Relaxed structures: Cs2NaAsBr6

One point defect at a time was put into Cs2NaAsBr6: Br vacancy; Cs vacancy; Na interstitial. The perfect cell has 30 atoms. Its lattice was held, and the atoms relaxed.

Cs2NaAsBr6 (Fm-3m), relaxed in r2SCAN:
{"group": "Fm-3m", "cell": {"a": 11.116}, "sites": [["As", "4b", 0, 0, 0.5], ["Br", "24e", 0, 0, 0.2612], ["Cs", "8c", 0.25, 0.25, 0.25], ["Na", "4a", 0, 0, 0]]}

A neutral Br vacancy in Cs2NaAsBr6 (Fm-3m), 30-atom cell, spin-polarized, relaxed in r2SCAN:
{"group": "Fmm2", "cell": {"a": 11.116, "b": 33.348, "c": 11.116}, "sites": [["As", "4a", 0, 0, 0.8614], ["As", "8c", 0, 0.167, 0.3239], ["Br", "4a", 0, 0, 0.5853], ["Br", "8c", 0, 0.0795, 0.8626], ["Br", "8c", 0, 0.0864, 0.3082], ["Br", "8c", 0, 0.1641, 0.5691], ["Br", "8c", 0, 0.171, 0.0915], ["Br", "8c", 0, 0.246, 0.3354], ["Br", "8d", 0.2383, 0, 0.8439], ["Br", "16e", 0.2386, 0.1667, 0.3288], ["Cs", "8b", 0.25, 0.25, 0.0811], ["Cs", "16e", 0.2312, 0.0828, 0.5844], ["Na", "4a", 0, 0, 0.341], ["Na", "8c", 0, 0.1655, 0.8278]]}

A neutral Br vacancy in Cs2NaAsBr6 (Fm-3m), 30-atom cell, spin-polarized, relaxed in PBEsol:
{"group": "Fmm2", "cell": {"a": 11.002, "b": 33.005, "c": 11.002}, "sites": [["As", "4a", 0, 0, 0.8606], ["As", "8c", 0, 0.1669, 0.3235], ["Br", "4a", 0, 0, 0.5878], ["Br", "8c", 0, 0.0796, 0.8662], ["Br", "8c", 0, 0.0864, 0.304], ["Br", "8c", 0, 0.1627, 0.5675], ["Br", "8c", 0, 0.1726, 0.09], ["Br", "8c", 0, 0.246, 0.339], ["Br", "8d", 0.2387, 0, 0.8471], ["Br", "16e", 0.2388, 0.1666, 0.3279], ["Cs", "8b", 0.25, 0.25, 0.0816], ["Cs", "16e", 0.2314, 0.0827, 0.584], ["Na", "4a", 0, 0, 0.3398], ["Na", "8c", 0, 0.1655, 0.8269]]}

A neutral Cs vacancy in Cs2NaAsBr6 (Fm-3m), 30-atom cell, relaxed in r2SCAN:
29
Lattice="5.558 -5.558 0 5.558 5.558 0 0 5.558 16.674" pbc="T T T"
Br 2.928 -0.046 0.041
As 5.545 -0.038 0.021
Br 5.579 2.584 0.037
Na 5.517 5.512 0.123
Br 5.7 -0.181 2.544
Cs 8.341 2.788 2.796
Br 5.677 5.746 3.038
Na 5.516 0.056 5.461
Br 5.563 2.984 5.547
Br 8.481 0.071 5.561
As 5.542 5.606 5.564
Br 5.51 -2.89 5.747
Br 2.606 -0.009 5.735
Cs 2.756 2.802 8.315
Br 5.466 5.511 8.263
Cs 8.292 2.785 8.368
Br 5.538 0.051 8.474
As 5.54 0.005 11.129
Br 2.618 5.563 11.126
Na 5.546 5.563 11.129
Br 8.451 5.562 11.134
Br 5.535 8.479 11.082
Br 5.534 2.647 11.176
Br 5.546 -0.041 13.786
Cs 2.733 2.783 13.888
Cs 8.314 2.764 13.94
Br 5.452 5.615 13.996
Br 5.499 2.902 16.511
Br 8.166 5.565 16.506

A neutral Cs vacancy in Cs2NaAsBr6 (Fm-3m), 30-atom cell, relaxed in PBEsol:
29
Lattice="5.5008 -5.5008 0 5.5008 5.5008 0 0 5.5008 16.5024" pbc="T T T"
As 5.527 -0.02 0.048
Br 5.838 2.566 0.121
Na 5.408 5.437 0.22
Br 3.012 0.228 0.552
Br 6.165 -0.308 2.496
Cs 8.448 2.754 2.778
Br 6.13 5.8 3.023
Br 8.496 -0.209 5.026
Na 5.411 0.073 5.29
Br 5.815 2.94 5.431
As 5.526 5.531 5.488
Br 5.261 -2.861 5.759
Br 2.593 0.143 6.029
Br 5.112 5.388 8.125
Cs 2.57 2.833 8.306
Cs 8.119 2.786 8.341
Br 5.436 0.1 8.375
Br 5.4 8.382 10.928
As 5.419 0.004 11.01
Br 2.53 5.514 11.01
Na 5.432 5.506 11.024
Br 8.279 5.496 11.012
Br 5.377 2.631 11.089
Br 5.436 -0.09 13.656
Cs 2.608 2.724 13.678
Cs 8.046 2.685 13.693
Br 5.08 5.642 13.917
Br 8.087 5.36 15.971
Br 5.248 2.876 16.264

A neutral Na interstitial in Cs2NaAsBr6 (Fm-3m), 30-atom cell, relaxed in r2SCAN:
31
Lattice="5.558 -5.558 0 5.558 5.558 0 0 5.558 16.674" pbc="T T T"
Br 4.79 -2.425 -0.001
Br 8.117 -0.436 0.132
Br 6.282 2.752 0.064
Na 2.834 -0.927 1.489
Br 5.851 5.377 2.614
Br 5.257 -0.047 2.844
Cs 2.759 2.76 3.038
Cs 8.4 1.904 3.196
Br 5.511 -3.086 5.635
Na 5.582 -0.213 5.633
Br 2.652 -0.129 5.628
Br 5.684 2.734 5.617
As 5.666 5.345 5.689
Br 8.445 -0.349 5.766
Br 5.618 5.408 8.287
Cs 2.777 2.701 8.425
Cs 8.368 2.674 8.4
Br 5.558 0.011 8.45
As 5.538 0.01 11.046
Br 8.423 5.589 10.991
Br 5.565 8.424 10.999
Br 5.546 2.704 11.057
Br 2.696 5.571 11.056
Na 5.541 5.572 11.118
Cs 8.338 2.917 13.445
Cs 2.793 2.875 13.578
Br 5.486 -0.028 13.738
Br 5.739 5.686 13.942
Br 2.923 6.632 16.379
Na 5.566 0.405 16.512
As 5.713 5.822 16.565

A neutral Na interstitial in Cs2NaAsBr6 (Fm-3m), 30-atom cell, relaxed in PBEsol:
31
Lattice="5.5008 -5.5008 0 5.5008 5.5008 0 0 5.5008 16.5024" pbc="T T T"
Br 6.218 2.796 0.098
Br 8.031 -0.448 0.206
Na 2.715 -0.949 1.489
Br 5.2 -0.011 2.722
Br 5.722 5.34 2.695
Cs 2.765 2.711 3.033
Cs 8.282 1.834 3.165
Br 5.431 -3.048 5.526
Na 5.54 -0.21 5.542
Br 2.677 -0.097 5.505
Br 5.663 2.678 5.542
As 5.613 5.298 5.588
Br 8.378 -0.386 5.695
Br 5.608 5.358 8.152
Br 5.512 0.022 8.346
Cs 2.775 2.658 8.333
Cs 8.29 2.669 8.296
As 5.494 0.017 10.933
Br 5.496 2.686 10.937
Br 2.676 5.522 10.935
Br 8.337 5.539 10.884
Br 5.517 8.347 10.886
Na 5.49 5.52 11.008
Cs 8.259 2.901 13.309
Cs 2.746 2.843 13.434
Br 5.456 -0.016 13.597
Br 5.707 5.654 13.85
Br 2.92 6.568 16.233
Na 5.427 0.318 16.373
As 5.588 5.734 16.437
Br 4.733 3.107 16.498
